Relaxed structures: Mg2Zn3Cd3O8

In Mg2Zn3Cd3O8, every Zn atom was replaced by Co, Cu or Hg. Each began in the structure of Mg2Zn3Cd3O8, and the atoms and the lattice relaxed within its symmetry.

Mg2Zn3Cd3O8 (Pm), relaxed in PBEsol (Quantum ESPRESSO):
{"group": "Pm", "cell": {"a": 5.833, "b": 3.333, "c": 11.126, "beta": 99.35}, "sites": [["Cd", "1a", 0.0067, 0, 0.9978], ["Cd", "1a", 0.2516, 0, 0.7455], ["Cd", "1a", 0.7449, 0, 0.2527], ["Mg", "1b", 0.2572, 0.5, 0.2593], ["Mg", "1b", 0.5063, 0.5, 0.0015], ["O", "1a", 0.1785, 0, 0.5482], ["O", "1a", 0.4177, 0, 0.3213], ["O", "1a", 0.6684, 0, 0.0549], ["O", "1a", 0.9072, 0, 0.7979], ["O", "1b", 0.2229, 0.5, 0.0779], ["O", "1b", 0.4643, 0.5, 0.8224], ["O", "1b", 0.6807, 0.5, 0.558], ["O", "1b", 0.963, 0.5, 0.3222], ["Zn", "1a", 0.4963, 0, 0.4998], ["Zn", "1b", 0.74, 0.5, 0.7408], ["Zn", "1b", 0.9943, 0.5, 0.4999]]}
